Relaxed structures: LaLuAl2O6

Hydrostatic pressure was applied to LaLuAl2O6. The atoms and the lattice relaxed at each pressure.

LaLuAl2O6 (I-42m), at 3 GPa, relaxed in PBE (Quantum ESPRESSO):
{"group": "I-42m", "cell": {"a": 5.256, "c": 7.519}, "sites": [["Al", "4d", 0, 0.5, 0.25], ["La", "2b", 0, 0, 0.5], ["Lu", "2a", 0, 0, 0], ["O", "4c", 0, 0.5, 0], ["O", "8i", 0.1935, 0.1935, 0.7678]]}

LaLuAl2O6 (I-42m), at 6 GPa, relaxed in PBE (Quantum ESPRESSO):
{"group": "I-42m", "cell": {"a": 5.227, "c": 7.495}, "sites": [["Al", "4d", 0, 0.5, 0.25], ["La", "2b", 0, 0, 0.5], ["Lu", "2a", 0, 0, 0], ["O", "4c", 0, 0.5, 0], ["O", "8i", 0.194, 0.194, 0.7678]]}

LaLuAl2O6 (I-42m), at 12 GPa, relaxed in PBE (Quantum ESPRESSO):
{"group": "I-42m", "cell": {"a": 5.175, "c": 7.448}, "sites": [["Al", "4d", 0, 0.5, 0.25], ["La", "2b", 0, 0, 0.5], ["Lu", "2a", 0, 0, 0], ["O", "4c", 0, 0.5, 0], ["O", "8i", 0.1947, 0.1947, 0.7678]]}
